Crystal record: BiNbO4 (Pbcn)

BiNbO4 was built from BiVO4 (Pbcn) by replacing V by Nb.

The geometry is from r2SCAN (our DFT code, 500 eV cutoff) under symmetry constraints. Single-point runs followed with the hybrid HSE06 (VASP) and the hybrid RS-DDH+SOC (our DFT code). Values from PBEsol (our DFT code) follow a separate relaxation.

Computing times, on virtual CPUs of a shared AMD EPYC server
Method | k-points | One run
r2SCAN (our DFT code) | 5×2×4 | 86 s on 1 CPU
PBEsol (our DFT code) | 5×2×4 | 59 s on 1 CPU
r2SCAN+D3(BJ) (our DFT code) | 5×2×4 | 44 s on 1 CPU
TASK (VASP) | 5×2×4 | not given
HSE06 (VASP) | 3×1×3 | not given
RS-DDH+SOC (our DFT code) | 3×1×3 | 3.7 min on 4 CPUs
One run is the wall time to compute the 24-atom cell from scratch, at fixed geometry with those k-points, plus any analysis of its bands, orbitals and charges, which differs between methods. One run of RS-DDH+SOC (our DFT code) leaves out the run for its permittivity.

RS-DDH is a range-separated dielectric-dependent hybrid on PBE, with a quarter of exact exchange within the Thomas-Fermi range and a share 1/ε∞ beyond it. By the cell's electronic permittivity in r2SCAN, 1/ε∞ is 17.4%.

data_BiNbO4
_symmetry_space_group_name_H-M 'Pbcn'
_symmetry_Int_Tables_number 60
_cell_length_a 5.196
_cell_length_b 12.675
_cell_length_c 5.166
_cell_angle_alpha 90
_cell_angle_beta 90
_cell_angle_gamma 90
loop_
_atom_site_label
_atom_site_fract_x
_atom_site_fract_y
_atom_site_fract_z
O1 0.2862 0.1828 0.1019
O2 0.215 0.4576 0.052
Nb1 0 0.5784 0.25
Bi1 0 0.157 0.75

Nb has 6 O at 1.89 to 2.15 Å; Bi has 6 O at 2.31 to 2.44 Å.

At 0 K, r2SCAN finds it unstable, with imaginary vibration at the zone centre (down to 51i cm⁻¹).

Band gap (eV): r2SCAN gives 2.86, HSE06 gives 3.62, PBEsol gives 2.46, RS-DDH+SOC gives 3.44
Formation energy (eV/atom): r2SCAN gives −2.281, PBEsol gives −2.170
Volume per atom (Å³): r2SCAN gives 14.18, PBEsol gives 14.04
Mean static permittivity: PBEsol gives 72.7
Harmonic-mean electron mass (m_e): r2SCAN gives 1.281, PBEsol gives 1.199
Harmonic-mean hole mass (m_e): r2SCAN gives 1.03, PBEsol gives 1.01
Mean electronic permittivity: r2SCAN gives 5.74, PBEsol gives 6.35
Highest TO phonon at Γ (cm⁻¹): r2SCAN gives 767, PBEsol gives 748

In r2SCAN the gap is indirect; the valence edge is mainly O p; the conduction edge is mainly Nb d.

A sample of this composition has been made, with a cell that fits P-1 (Muktha et al., 2006).